Computed properties of TiSn3Se8 (P2/m)

The starting structure is that of ZrTiSe4 (P2/m), with half of the Ti replaced by Sn and Zr replaced by Sn in one ordered arrangement.

Structure relaxed by PBE+D3(BJ) in the program VASP. Also run on that structure: r2SCAN+rVV10 (VASP).

Computing times, on virtual CPUs of a shared server
Method | k-points | One run
PBE+D3(BJ) (VASP) | 6×4×5 | 2.7 min on 4 CPUs
r2SCAN+rVV10 (VASP) | 6×4×5 | 5.8 min on 8 CPUs
One run is the wall time to compute the 12-atom cell from scratch, at fixed geometry with those k-points, plus any analysis of its bands, orbitals and charges, which differs between methods.

The density of states is a broadened average over interpolated bands, and can be 20% or more from the value at the Fermi level itself.

The crystal is monoclinic, P2/m (No. 10), with a = 5.835 Å, b = 7.595 Å, c = 6.594 Å, β = 90.5°. Its sites are Ti 1b (0, 1/2, 0); Se 2m (0.274, 0, 0.668), 4o (0.265, 0.264, 0.159), 2n (0.266, 1/2, 0.684); Sn 1a (0, 0, 0), 2k (0, 0.253, 1/2).

Formation energy (eV/atom): PBE+D3(BJ) gives −0.499
Volume per atom (Å³): PBE+D3(BJ) gives 24.35
Density of states within 0.4 eV of E_F (states/eV per atom): PBE+D3(BJ) gives 0.37, r2SCAN+rVV10 gives 0.26

It has no band gap in PBE+D3(BJ), and the states at the Fermi level are mainly Se p and Ti d.